Relaxed structures: Sr2GeO4

In Sr2GeO4, every Sr atom was replaced by Mg, Ca or Hg. Each began in the structure of Sr2GeO4, and the atoms and the lattice relaxed within its symmetry.

Sr2GeO4 (Fddd), relaxed in r2SCAN:
{"group": "Fddd", "origin": 2, "cell": {"a": 6.574, "b": 10.464, "c": 13.05}, "sites": [["Ge", "8b", 0.125, 0.125, 0.625], ["O", "32h", 0.0327, 0.2689, 0.9442], ["Sr", "16f", 0.125, 0.311, 0.125]]}

Sr2GeO4 (Fddd), relaxed in PBEsol:
{"group": "Fddd", "origin": 2, "cell": {"a": 6.554, "b": 10.432, "c": 12.964}, "sites": [["Ge", "8b", 0.125, 0.125, 0.625], ["O", "32h", 0.0339, 0.2675, 0.9445], ["Sr", "16f", 0.125, 0.3116, 0.125]]}

Sr2GeO4 (Fddd), relaxed in r2SCAN+D3(BJ):
{"group": "Fddd", "origin": 2, "cell": {"a": 6.552, "b": 10.412, "c": 13.016}, "sites": [["Ge", "8b", 0.125, 0.125, 0.625], ["O", "32h", 0.0328, 0.2685, 0.9443], ["Sr", "16f", 0.125, 0.3104, 0.125]]}

Mg2GeO4 (Fddd), relaxed in r2SCAN+D3(BJ):
{"group": "Fddd", "origin": 2, "cell": {"a": 5.96, "b": 9.567, "c": 10.775}, "sites": [["Ge", "8b", 0.125, 0.125, 0.625], ["Mg", "16f", 0.125, 0.3181, 0.125], ["O", "32h", 0.0347, 0.2524, 0.9572]]}

Ca2GeO4 (Fddd), relaxed in r2SCAN+D3(BJ):
{"group": "Fddd", "origin": 2, "cell": {"a": 6.283, "b": 10.059, "c": 12.206}, "sites": [["Ca", "16f", 0.125, 0.3125, 0.125], ["Ge", "8b", 0.125, 0.125, 0.625], ["O", "32h", 0.0372, 0.2625, 0.9471]]}

Hg2GeO4 (Fddd), relaxed in r2SCAN:
{"group": "Fddd", "origin": 2, "cell": {"a": 6.687, "b": 10.811, "c": 11.49}, "sites": [["Ge", "8b", 0.125, 0.125, 0.625], ["Hg", "16f", 0.125, 0.3019, 0.125], ["O", "32h", 0.0191, 0.272, 0.9589]]}

Hg2GeO4 (Fddd), relaxed in PBEsol:
{"group": "Fddd", "origin": 2, "cell": {"a": 6.636, "b": 10.823, "c": 11.48}, "sites": [["Ge", "8b", 0.125, 0.125, 0.625], ["Hg", "16f", 0.125, 0.3033, 0.125], ["O", "32h", 0.0204, 0.2708, 0.9591]]}

Hg2GeO4 (Fddd), relaxed in r2SCAN+D3(BJ):
{"group": "Fddd", "origin": 2, "cell": {"a": 6.654, "b": 10.595, "c": 11.508}, "sites": [["Ge", "8b", 0.125, 0.125, 0.625], ["Hg", "16f", 0.125, 0.3001, 0.125], ["O", "32h", 0.0188, 0.2695, 0.9586]]}

Ca2GeO4 (Fddd), held on the lattice of Sr2GeO4, relaxed in r2SCAN:
{"group": "Fddd", "origin": 2, "cell": {"a": 6.574, "b": 10.464, "c": 13.05}, "sites": [["Ca", "16f", 0.125, 0.317, 0.125], ["Ge", "8b", 0.125, 0.125, 0.625], ["O", "32h", 0.0334, 0.2667, 0.9449]]}

Ca2GeO4 (Fddd), held on the lattice of Sr2GeO4, relaxed in PBEsol:
{"group": "Fddd", "origin": 2, "cell": {"a": 6.554, "b": 10.432, "c": 12.965}, "sites": [["Ca", "16f", 0.125, 0.3174, 0.125], ["Ge", "8b", 0.125, 0.125, 0.625], ["O", "32h", 0.0343, 0.2654, 0.9454]]}

Ca2GeO4 (Fddd), held on the lattice of Sr2GeO4, relaxed in r2SCAN+D3(BJ):
{"group": "Fddd", "origin": 2, "cell": {"a": 6.552, "b": 10.412, "c": 13.016}, "sites": [["Ca", "16f", 0.125, 0.3163, 0.125], ["Ge", "8b", 0.125, 0.125, 0.625], ["O", "32h", 0.0339, 0.2664, 0.945]]}
